Relaxed structures: AuAg3

In AuAg3, one Au atom in 8 was replaced by Zn, Ga or Pt. All runs used one cell of 32 atoms, in which the atoms and the lattice relaxed.

Zn substituting for Au in AuAg3 (Pm-3m), 1 in 8, relaxed in r2SCAN (VASP):
{"group": "Pm-3m", "cell": {"a": 8.206}, "sites": [["Ag", "12i", 0, 0.2477, 0.2477], ["Ag", "12j", 0.2498, 0.2498, 0.5], ["Au", "1b", 0.5, 0.5, 0.5], ["Au", "3c", 0, 0.5, 0.5], ["Au", "3d", 0, 0, 0.5], ["Zn", "1a", 0, 0, 0]]}

Zn substituting for Au in AuAg3 (Pm-3m), 1 in 8, relaxed in PBEsol (VASP):
{"group": "Pm-3m", "cell": {"a": 8.104}, "sites": [["Ag", "12i", 0, 0.2479, 0.2479], ["Ag", "12j", 0.2498, 0.2498, 0.5], ["Au", "1b", 0.5, 0.5, 0.5], ["Au", "3c", 0, 0.5, 0.5], ["Au", "3d", 0, 0, 0.5], ["Zn", "1a", 0, 0, 0]]}

Ga substituting for Au in AuAg3 (Pm-3m), 1 in 8, relaxed in r2SCAN (VASP):
{"group": "Pm-3m", "cell": {"a": 8.216}, "sites": [["Ag", "12i", 0, 0.2486, 0.2486], ["Ag", "12j", 0.2498, 0.2498, 0.5], ["Au", "1b", 0.5, 0.5, 0.5], ["Au", "3c", 0, 0.5, 0.5], ["Au", "3d", 0, 0, 0.5], ["Ga", "1a", 0, 0, 0]]}

Ga substituting for Au in AuAg3 (Pm-3m), 1 in 8, relaxed in PBEsol (VASP):
{"group": "Pm-3m", "cell": {"a": 8.113}, "sites": [["Ag", "12i", 0, 0.2487, 0.2487], ["Ag", "12j", 0.2499, 0.2499, 0.5], ["Au", "1b", 0.5, 0.5, 0.5], ["Au", "3c", 0, 0.5, 0.5], ["Au", "3d", 0, 0, 0.5], ["Ga", "1a", 0, 0, 0]]}

Pt substituting for Au in AuAg3 (Pm-3m), 1 in 8, relaxed in r2SCAN (VASP):
{"group": "Pm-3m", "cell": {"a": 8.203}, "sites": [["Ag", "12i", 0, 0.2483, 0.2483], ["Ag", "12j", 0.2497, 0.2497, 0.5], ["Au", "1b", 0.5, 0.5, 0.5], ["Au", "3c", 0, 0.5, 0.5], ["Au", "3d", 0, 0, 0.5], ["Pt", "1a", 0, 0, 0]]}

Pt substituting for Au in AuAg3 (Pm-3m), 1 in 8, relaxed in PBEsol (VASP):
{"group": "Pm-3m", "cell": {"a": 8.1}, "sites": [["Ag", "12i", 0, 0.2486, 0.2486], ["Ag", "12j", 0.2497, 0.2497, 0.5], ["Au", "1b", 0.5, 0.5, 0.5], ["Au", "3c", 0, 0.5, 0.5], ["Au", "3d", 0, 0, 0.5], ["Pt", "1a", 0, 0, 0]]}
